Computed properties of Au2Pd3Sn2 (C2/m)

The starting structure is a calculated one from the Alexandria database (agm003304928).

r2SCAN: meta-GGA DFT (our DFT code), gave the structure
PBEsol: plane-wave DFT (our DFT code), relaxed for itself
PET-OMAD-S: machine-learned potential, relaxed for itself

Computing times, on virtual CPUs of a shared AMD EPYC server
Method | k-points | One run
r2SCAN (our DFT code) | 11×11×6 | 1.9 min on 2 CPUs
r2SCAN (VASP) | 11×11×6 | not given
PBEsol (our DFT code) | 11×11×6 | 93 s on 1 CPU
OFR2 (VASP) | 11×11×6 | not given
r2SCAN+SOC (our DFT code) | 11×11×6 | 2.2 min on 4 CPUs
HSE06 (our DFT code) | 10×10×6 | 3.3 min on 12 CPUs
PET-OMAD-S | n/a | under 1 s on 1 CPU
One run is the wall time to compute the 7-atom cell from scratch, at fixed geometry with those k-points, plus any analysis of its bands, orbitals and charges, which differs between methods.

The density of states is a broadened average over interpolated bands, and can be 20% or more from the value at the Fermi level itself.

{"space_group": "C2/m (No. 12)", "abc_angstrom": [9.107, 4.09, 6.658], "angles": [90, 99.06, 90], "sites": [["Pd", "2a", 0, 0, 0], ["Pd", "4i", 0.721, 0, 0.155], ["Sn", "4i", 0.4179, 0, 0.2431], ["Au", "4i", 0.137, 0, 0.418]]}

Property | r2SCAN | PBEsol | PET-OMAD-S
Formation energy (eV/atom) | −0.310 | −0.361 | −0.361
Volume per atom (Å³) | 17.49 | 17.08 | 17.08
Bulk modulus (GPa) | n/a | 144 | 130
Density of states at E_F (states/eV per atom) | 0.30 | 0.31 | n/a
Shear modulus (GPa) | n/a | 31 | 19
Debye temperature from elasticity (K) | n/a | 201 | 160
Highest phonon at Γ (cm⁻¹) | n/a | 176 | 183

It has no band gap in r2SCAN. It has none in HSE06 either.

At 0 K, PBEsol finds no imaginary vibration at the zone centre.